Tetragonal CaMg2Cu3 from first principles

CaMg2Cu3 was modelled from CaMg2Au3 (P4/mmm) by replacing Au by Cu.

We optimised the atoms and lattice with plane-wave r2SCAN in our DFT code, keeping the symmetry. For comparison we relaxed it with the hybrid HSE06 (our DFT code), PBEsol (our DFT code) and the machine-learned potential PET-OMat-S.

Computing times, on virtual CPUs of a shared AMD EPYC server
Method | k-points | One run
r2SCAN (our DFT code) | 12×12×4 | 46 s on 1 CPU
PBEsol (our DFT code) | 12×12×4 | 36 s on 1 CPU
rMS-RPBEl (VASP) | 12×12×4 | not given
r2SCAN+SOC (our DFT code) | 12×12×4 | 77 s on 2 CPUs
HSE12 (our DFT code) | 10×10×3 | 55 s on 4 CPUs
HSE06 (our DFT code) | 10×10×3 | 58 s on 4 CPUs
PET-OMat-S | n/a | under 1 s on 1 CPU
One run is the wall time to compute the 6-atom cell from scratch, at fixed geometry with those k-points, plus any analysis of its bands, orbitals and charges, which differs between methods.

A machine-learned potential finds that this structure, once disturbed, distorts and gains at least 12 meV per atom. HSE06 tends to make a metal's bands too wide and its moments too large, so a GGA is often nearer to measurement. The density of states is a broadened average over interpolated bands, and can be 20% or more from the value at the Fermi level itself.

Tetragonal, P4/mmm (No. 123), with a = 3.288 Å, c = 9.682 Å
Mg 2g (0, 0, 0.347)
Ca 1a (0, 0, 0)
Cu 1d (1/2, 1/2, 1/2), 2h (1/2, 1/2, 0.211)

Property | Method and value
Formation energy (eV/atom) | r2SCAN gives −0.012, HSE06 gives −0.041, PBEsol gives −0.016, PET-OMat-S gives −0.057
Volume per atom (Å³) | r2SCAN gives 17.44, HSE06 gives 18.28, PBEsol gives 17.14, PET-OMat-S gives 17.73
Bulk modulus (GPa) | PBEsol gives 61, PET-OMat-S gives 54
Density of states at E_F (states/eV per atom) | r2SCAN gives 0.39, HSE06 gives 0.32, PBEsol gives 0.41
Highest phonon at Γ (cm⁻¹) | r2SCAN gives 278, PBEsol gives 278, PET-OMat-S gives 261

It has no band gap in r2SCAN. It has none in HSE12 or HSE06 either.

At 0 K, r2SCAN finds no imaginary vibration at the zone centre, though PET-OMat-S finds it unstable, with imaginary vibration in a supercell of 24 atoms (down to 39i cm⁻¹).